Relaxed structures: C6H4F8N2O6

In C6H4F8N2O6, every H atom was replaced by Cl or Br. Each began in the structure of C6H4F8N2O6, and the atoms and the lattice relaxed within its symmetry.

C6H4F8N2O6 (P-1), relaxed in r2SCAN+D3(BJ):
{"group": "P-1", "cell": {"a": 4.975, "b": 6.388, "c": 8.836, "alpha": 84.92, "beta": 83.56, "gamma": 79.8}, "sites": [["C", "2i", 0.0019, 0.2851, 0.3452], ["C", "2i", 0.1097, 0.4174, 0.4578], ["C", "2i", 0.2397, 0.14, 0.2636], ["F", "2i", 0.14, 0.5828, 0.7565], ["F", "2i", 0.176, 0.8309, 0.5727], ["F", "2i", 0.2336, 0.2785, 0.5629], ["F", "2i", 0.2997, 0.5217, 0.3773], ["H", "2i", 0.3518, 0.2365, 0.1795], ["H", "2i", 0.3758, 0.0547, 0.3452], ["N", "2i", 0.3144, 0.8367, 0.1184], ["O", "2i", 0.1149, 0.9957, 0.192], ["O", "2i", 0.2113, 0.7164, 0.057], ["O", "2i", 0.4481, 0.1559, 0.8725]]}

C6H4F8N2O6 (P-1), relaxed in HSE06+D3(BJ):
{"group": "P-1", "cell": {"a": 5.152, "b": 6.53, "c": 9.031, "alpha": 86.76, "beta": 83.09, "gamma": 79.83}, "sites": [["C", "2i", 0.0017, 0.2849, 0.3475], ["C", "2i", 0.1065, 0.4185, 0.457], ["C", "2i", 0.2326, 0.142, 0.2651], ["F", "2i", 0.1359, 0.5907, 0.7491], ["F", "2i", 0.1665, 0.8269, 0.5723], ["F", "2i", 0.2283, 0.2872, 0.5564], ["F", "2i", 0.2865, 0.5186, 0.3776], ["H", "2i", 0.342, 0.2345, 0.1841], ["H", "2i", 0.3634, 0.0606, 0.3436], ["N", "2i", 0.3017, 0.846, 0.1208], ["O", "2i", 0.1153, 0.9998, 0.1934], ["O", "2i", 0.2032, 0.7288, 0.059], ["O", "2i", 0.4693, 0.15, 0.8707]]}

C6Cl4F8N2O6 (P-1), relaxed in rVV10:
{"group": "P-1", "cell": {"a": 5.561, "b": 6.015, "c": 11.619, "alpha": 97.95, "beta": 93.24, "gamma": 104.14}, "sites": [["C", "2i", 0.0066, 0.2829, 0.3497], ["C", "2i", 0.0904, 0.6155, 0.5335], ["C", "2i", 0.1962, 0.9009, 0.7415], ["Cl", "2i", 0.3898, 0.1114, 0.6669], ["Cl", "2i", 0.3904, 0.7459, 0.8136], ["F", "2i", 0.1158, 0.7793, 0.4618], ["F", "2i", 0.1174, 0.4593, 0.2922], ["F", "2i", 0.1847, 0.1777, 0.3824], ["F", "2i", 0.3172, 0.5728, 0.5565], ["N", "2i", 0.2058, 0.2078, 0.9227], ["O", "2i", 0.0529, 0.2708, 0.977], ["O", "2i", 0.055, 0.9956, 0.817], ["O", "2i", 0.4274, 0.2569, 0.9261]]}

C6Cl4F8N2O6 (P-1), relaxed in HSE06+D3(BJ):
{"group": "P-1", "cell": {"a": 5.672, "b": 6.188, "c": 12.003, "alpha": 101.99, "beta": 94.11, "gamma": 104.81}, "sites": [["C", "2i", 0.0003, 0.7301, 0.6463], ["C", "2i", 0.0919, 0.6165, 0.5335], ["C", "2i", 0.2058, 0.9077, 0.7405], ["Cl", "2i", 0.3794, 0.7602, 0.808], ["Cl", "2i", 0.3942, 0.1102, 0.6776], ["F", "2i", 0.1177, 0.7643, 0.4659], ["F", "2i", 0.121, 0.4313, 0.3039], ["F", "2i", 0.1573, 0.1608, 0.3863], ["F", "2i", 0.3087, 0.5772, 0.5574], ["N", "2i", 0.1884, 0.1824, 0.9166], ["O", "2i", 0.0423, 0.2421, 0.9713], ["O", "2i", 0.064, 0.005, 0.8144], ["O", "2i", 0.4055, 0.2387, 0.9294]]}

C6Br4F8N2O6 (P-1), relaxed in rVV10:
{"group": "P-1", "cell": {"a": 5.936, "b": 7.655, "c": 9.855, "alpha": 104.73, "beta": 98.07, "gamma": 103.37}, "sites": [["Br", "2i", 0.2023, 0.8468, 0.9167], ["Br", "2i", 0.4623, 0.0225, 0.6913], ["C", "2i", 0.0206, 0.2435, 0.3878], ["C", "2i", 0.0943, 0.5973, 0.5412], ["C", "2i", 0.1457, 0.9321, 0.7393], ["F", "2i", 0.1038, 0.1794, 0.4968], ["F", "2i", 0.2122, 0.3195, 0.3378], ["F", "2i", 0.2122, 0.6581, 0.445], ["F", "2i", 0.2523, 0.5671, 0.6419], ["N", "2i", 0.1513, 0.2787, 0.875], ["O", "2i", 0.0202, 0.3709, 0.858], ["O", "2i", 0.0225, 0.0598, 0.7538], ["O", "2i", 0.3358, 0.2964, 0.9492]]}

C6Br4F8N2O6 (P-1), relaxed in HSE06+D3(BJ):
{"group": "P-1", "cell": {"a": 6.132, "b": 7.883, "c": 10.158, "alpha": 106.93, "beta": 96.6, "gamma": 106.68}, "sites": [["Br", "2i", 0.1997, 0.8377, 0.8983], ["Br", "2i", 0.4656, 0.0238, 0.6946], ["C", "2i", 0.0027, 0.2425, 0.3908], ["C", "2i", 0.0971, 0.5981, 0.5367], ["C", "2i", 0.1668, 0.9255, 0.74], ["F", "2i", 0.061, 0.1739, 0.4901], ["F", "2i", 0.1978, 0.3152, 0.3503], ["F", "2i", 0.201, 0.6495, 0.4393], ["F", "2i", 0.2533, 0.5786, 0.6291], ["N", "2i", 0.1578, 0.2383, 0.8701], ["O", "2i", 0.0416, 0.333, 0.8641], ["O", "2i", 0.0488, 0.0528, 0.7599], ["O", "2i", 0.3341, 0.2646, 0.9455]]}
